Relaxed structures: La3IrAu

Films of La3IrAu were cut with (100) or (110) faces. Each has the bulk's composition, and bare surfaces. Indices refer to the conventional cell of the ordered crystal (Cmcm). The in-plane lattice was held at the bulk's, and all atoms relaxed.

The (100) surface of La3IrAu (Cmcm), 8.3 Å film, relaxed in r2SCAN:
40
Lattice="10.7635 0 0 0 13.4333 0 0 0 19.2477" pbc="T T F"
La 0.525 2.157 6.518
La 4.857 2.157 6.518
La 2.691 6.002 6.526
La 8.073 7.432 6.526
La 5.907 11.276 6.518
La 10.238 11.276 6.518
Au 8.073 3.605 6.788
Ir 0 6.717 6.753
Ir 5.382 6.717 6.753
Au 2.691 9.828 6.788
Ir 0 0 8.171
Ir 5.382 0 8.171
La 8.073 1.025 8.35
Au 2.691 3.523 8.327
Au 8.073 9.911 8.327
La 2.691 12.408 8.35
La 5.932 4.941 8.738
La 10.214 4.941 8.738
La 0.55 8.492 8.738
La 4.832 8.492 8.738
La 0.55 1.776 10.51
La 4.832 1.776 10.51
La 5.932 11.658 10.51
La 10.214 11.658 10.51
Au 8.073 3.194 10.92
La 2.691 5.691 10.898
La 8.073 7.742 10.898
Au 2.691 10.239 10.92
Ir 0 6.717 11.076
Ir 5.382 6.717 11.076
Ir 0 0 12.495
Ir 5.382 0 12.495
Au 2.691 3.112 12.46
Au 8.073 10.322 12.46
La 8.073 0.715 12.722
La 5.907 4.559 12.73
La 10.238 4.559 12.73
La 0.525 8.874 12.73
La 4.857 8.874 12.73
La 2.691 12.718 12.722

The (100) surface of La3IrAu (Cmcm), 8.3 Å film, relaxed in PBEsol:
40
Lattice="10.6473 0 0 0 13.0701 0 0 0 19.2477" pbc="T T F"
La 0.496 2.228 6.534
La 4.828 2.228 6.534
La 5.82 10.842 6.534
La 10.151 10.842 6.534
La 2.662 5.88 6.62
La 7.985 7.19 6.62
Au 7.985 3.6 6.841
Ir 0 6.535 6.833
Ir 5.324 6.535 6.833
Au 2.662 9.47 6.841
Ir 0 0 8.1
Ir 5.324 0 8.1
La 7.985 0.98 8.31
La 2.662 12.09 8.31
Au 2.662 3.413 8.398
Au 7.985 9.658 8.398
La 5.892 4.798 8.837
La 10.079 4.798 8.837
La 0.568 8.273 8.837
La 4.755 8.273 8.837
La 0.568 1.738 10.411
La 4.755 1.738 10.411
La 5.892 11.333 10.411
La 10.079 11.333 10.411
Au 7.985 3.122 10.85
Au 2.662 9.948 10.85
La 2.662 5.555 10.938
La 7.985 7.515 10.938
Ir 0 6.535 11.147
Ir 5.324 6.535 11.147
Ir 0 0 12.415
Ir 5.324 0 12.415
Au 2.662 2.935 12.407
Au 7.985 10.135 12.407
La 7.985 0.655 12.627
La 2.662 12.415 12.627
La 5.82 4.307 12.713
La 10.151 4.307 12.713
La 0.496 8.763 12.713
La 4.828 8.763 12.713

The (110) surface of La3IrAu (Cmcm), 11.9 Å film, relaxed in r2SCAN:
30
Lattice="10.7635 0 0 0 7.0379 0 0 0 23.7988" pbc="T T F"
La 0.511 1.044 6.708
La 4.871 1.044 6.708
Au 8.073 2.365 7.23
La 2.691 4.744 7.461
Ir 0.07 5.76 7.822
Ir 5.311 5.76 7.822
La 8.073 6.557 8.14
Au 2.691 1.992 8.772
La 5.982 3.383 9.358
La 10.163 3.383 9.358
La 0.609 6.869 10.411
La 4.772 6.869 10.411
Au 8.073 1.153 10.837
La 2.691 3.445 11.531
Ir 0 4.441 11.899
Ir 5.382 4.441 11.899
La 8.073 5.438 12.268
Au 2.691 0.693 12.962
La 5.991 2.014 13.388
La 10.154 2.014 13.388
La 0.601 5.5 14.44
La 4.781 5.5 14.44
Au 8.073 6.891 15.027
La 2.691 2.326 15.658
Ir 5.452 3.122 15.977
Ir 10.693 3.122 15.977
La 8.073 4.139 16.338
Au 2.691 6.518 16.568
La 5.893 0.801 17.091
La 10.252 0.801 17.091

The (110) surface of La3IrAu (Cmcm), 11.9 Å film, relaxed in PBEsol:
30
Lattice="10.6473 0 0 0 6.8588 0 0 0 23.7988" pbc="T T F"
La 0.5 1.087 6.759
La 4.823 1.087 6.759
Au 7.985 2.362 7.261
La 2.662 4.659 7.566
Ir 0.047 5.61 7.864
Ir 5.276 5.61 7.864
La 7.985 6.398 8.194
Au 2.662 1.915 8.804
La 5.941 3.264 9.396
La 10.03 3.264 9.396
La 0.605 6.722 10.422
La 4.719 6.722 10.422
Au 7.985 1.143 10.863
La 2.662 3.386 11.533
Ir 0 4.328 11.899
Ir 5.324 4.328 11.899
La 7.985 5.271 12.266
Au 2.662 0.655 12.936
La 5.929 1.935 13.376
La 10.042 1.935 13.376
La 0.618 5.393 14.402
La 4.706 5.393 14.402
Au 7.985 6.742 14.994
La 2.662 2.259 15.605
Ir 5.371 3.047 15.935
Ir 10.6 3.047 15.935
La 7.985 3.998 16.233
Au 2.662 6.295 16.538
La 5.824 0.711 17.04
La 10.147 0.711 17.04
